Relaxed structures: Cu3AsS3Se

Biaxial strain was applied to Cu3AsS3Se in the (010) plane. Positive strain is tensile. Indices refer to the conventional cell of the ordered crystal (Cm). On the tetragonal axes of the simpler crystal in which S and Se aren't told apart, (010) is of the type {110}. The atoms and the rest of the lattice relaxed, so that the only stress is the imposed one.

Cu3AsS3Se (Cm), relaxed in PBEsol (GPAW):
{"group": "Cm", "cell": {"a": 7.551, "b": 7.49, "c": 6.483, "beta": 125.29}, "sites": [["As", "2a", 0.0142, 0.5, 0.9921], ["Cu", "2a", 0.0033, 0, 0.0026], ["Cu", "4b", 0.499, 0.2361, 0.4768], ["S", "2a", 0.136, 0.5, 0.7391], ["S", "4b", 0.1347, 0.2493, 0.2468], ["Se", "2a", 0.1219, 0, 0.729]]}

Cu3AsS3Se (Cm), -0.75% biaxial strain in the (010) plane, relaxed in r2SCAN (VASP):
{"group": "Cm", "cell": {"a": 7.515, "b": 7.554, "c": 6.455, "beta": 125.22}, "sites": [["As", "2a", 0.4858, 0, 0.0072], ["Cu", "2a", 0.4953, 0.5, 0.9961], ["Cu", "4b", 0.0005, 0.2649, 0.5217], ["S", "2a", 0.3666, 0, 0.2579], ["S", "4b", 0.3672, 0.2459, 0.7574], ["Se", "2a", 0.3739, 0.5, 0.2705]]}

Cu3AsS3Se (Cm), -0.75% biaxial strain in the (010) plane, relaxed in PBEsol (GPAW):
{"group": "Cm", "cell": {"a": 7.494, "b": 7.544, "c": 6.434, "beta": 125.29}, "sites": [["As", "2a", 0.4853, 0, 0.0068], ["Cu", "2a", 0.4959, 0.5, 0.9965], ["Cu", "4b", 0, 0.2639, 0.5212], ["S", "2a", 0.3649, 0, 0.2624], ["S", "4b", 0.366, 0.2509, 0.7545], ["Se", "2a", 0.379, 0.5, 0.273]]}

Cu3AsS3Se (Cm), -1.5% biaxial strain in the (010) plane, relaxed in r2SCAN (VASP):
{"group": "Cm", "cell": {"a": 7.458, "b": 7.605, "c": 6.406, "beta": 125.22}, "sites": [["As", "2a", 0.4854, 0, 0.0063], ["Cu", "2a", 0.4945, 0.5, 0.9955], ["Cu", "4b", 0.4996, 0.235, 0.5195], ["S", "2a", 0.3671, 0, 0.2592], ["S", "4b", 0.368, 0.2459, 0.7587], ["Se", "2a", 0.375, 0.5, 0.2727]]}

Cu3AsS3Se (Cm), -1.5% biaxial strain in the (010) plane, relaxed in PBEsol (GPAW):
{"group": "Cm", "cell": {"a": 7.437, "b": 7.602, "c": 6.385, "beta": 125.29}, "sites": [["As", "2a", 0.4847, 0, 0.0054], ["Cu", "2a", 0.4952, 0.5, 0.9956], ["Cu", "4b", 0.499, 0.2362, 0.519], ["S", "2a", 0.3659, 0, 0.264], ["S", "4b", 0.3668, 0.2512, 0.756], ["Se", "2a", 0.3799, 0.5, 0.2751]]}

Cu3AsS3Se (Cm), -2.25% biaxial strain in the (010) plane, relaxed in r2SCAN (VASP):
{"group": "Cm", "cell": {"a": 7.401, "b": 7.658, "c": 6.358, "beta": 125.22}, "sites": [["As", "2a", 0.485, 0, 0.0053], ["Cu", "2a", 0.4938, 0.5, 0.9947], ["Cu", "4b", 0.4985, 0.2352, 0.5171], ["S", "2a", 0.3678, 0, 0.2608], ["S", "4b", 0.3687, 0.2459, 0.7601], ["Se", "2a", 0.3762, 0.5, 0.2748]]}

Cu3AsS3Se (Cm), -2.25% biaxial strain in the (010) plane, relaxed in PBEsol (GPAW):
{"group": "Cm", "cell": {"a": 7.381, "b": 7.665, "c": 6.337, "beta": 125.29}, "sites": [["As", "2a", 0.4838, 0, 0.0035], ["Cu", "2a", 0.4945, 0.5, 0.9949], ["Cu", "4b", 0.4979, 0.2363, 0.5167], ["S", "2a", 0.3669, 0, 0.2657], ["S", "4b", 0.3676, 0.252, 0.7575], ["Se", "2a", 0.3808, 0.5, 0.2774]]}

Cu3AsS3Se (Cm), -2.25% biaxial strain in the (010) plane, other dimensions held, relaxed in r2SCAN (VASP):
{"group": "Cm", "cell": {"a": 7.401, "b": 7.509, "c": 6.358, "beta": 125.22}, "sites": [["As", "2a", 0.4859, 0, 0.0069], ["Cu", "2a", 0.4938, 0.5, 0.995], ["Cu", "4b", 0.0001, 0.2656, 0.5201], ["S", "2a", 0.366, 0, 0.2582], ["S", "4b", 0.3679, 0.246, 0.7583], ["Se", "2a", 0.3757, 0.5, 0.2731]]}

Cu3AsS3Se (Cm), -2.25% biaxial strain in the (010) plane, other dimensions held, relaxed in PBEsol (GPAW):
{"group": "Cm", "cell": {"a": 7.381, "b": 7.49, "c": 6.337, "beta": 125.29}, "sites": [["As", "2a", 0.4854, 0, 0.0065], ["Cu", "2a", 0.4941, 0.5, 0.9953], ["Cu", "4b", 0.4998, 0.2355, 0.5199], ["S", "2a", 0.3644, 0, 0.2619], ["S", "4b", 0.3668, 0.2504, 0.7556], ["Se", "2a", 0.38, 0.5, 0.2753]]}
